Crystal record: In4SiGeS10 (P1)

In4SiGeS10 was modelled from In2SnS5 (P1) by replacing Sn by Ge, then replacing 50% of the Ge by Si in an ordered pattern.

VASP relaxed the cell in HSE06, with PBE PAW potentials (Si, S, Ge_d, In_d), a 500 eV cutoff, Gaussian smearing of 0.02 eV, 25% exact exchange screened at 0.2 1/Å, and energies, forces and stresses corrected to twice the k-points along each axis by r2SCAN's change. A copy was also relaxed with r2SCAN (VASP) and the machine-learned potential PET-OMat-S.

Computing times, on virtual CPUs of a shared Intel Xeon server
Method | k-points | One run
HSE06 (VASP) | 3×2×2 | 9.2 min on 16 CPUs
r2SCAN (VASP) | 5×4×3 | 3.8 min on 12 CPUs
PET-OMat-S | n/a | under 1 s on 1 CPU
One run is the wall time to compute the 16-atom cell from scratch, at fixed geometry with those k-points, plus any analysis of its bands, orbitals and charges, which differs between methods. Semilocal runs correct the energies, forces and stresses of HSE06 (VASP) for a coarse k-mesh, and a single run's time leaves them out.

The formation energy's elemental references include the S8 molecule. The HSE06 k-mesh is coarse, which can put its gap about 0.05 eV off.

The crystal is triclinic (P1). Its primitive cell in POSCAR format:
In4SiGeS10
1.0
-0.0564 4.2917 -5.9221
4.3062 -6.2716 -0.0963
-8.1471 -5.9966 0.15
S In Si Ge
10 4 1 1
Direct
0.098 0.2517 0.2113
0.0912 0.7472 0.7082
0.6842 0.5429 0.3385
0.7029 0.051 0.8344
0.3416 0.6538 0.441
0.3414 0.1685 0.9327
0.8472 0.1407 0.5353
0.8649 0.6518 0.0452
0.4951 0.7694 0.0852
0.4724 0.2572 0.5693
0.0028 0.9956 0.0039
0.9899 0.4875 0.5022
0.1789 0.608 0.1604
0.1626 0.0989 0.6517
0.4076 0.4111 0.4013
0.4199 0.9174 0.9038

Method | Band gap (eV) | Formation energy (eV/atom) | Volume per atom (Å³) | Bulk modulus (GPa)
HSE06 | 2.83 | −0.529 | 28.51 | n/a
r2SCAN | 2.16 | −0.590 | 28.02 | n/a
PET-OMat-S | n/a | −0.464 | 29.29 | 17

In HSE06 the gap is direct in this ordered cell; the valence edge is mainly S p; the conduction edge is mainly In s, S p and S s.

At 0 K, PET-OMat-S finds no imaginary vibration in a supercell of 64 atoms.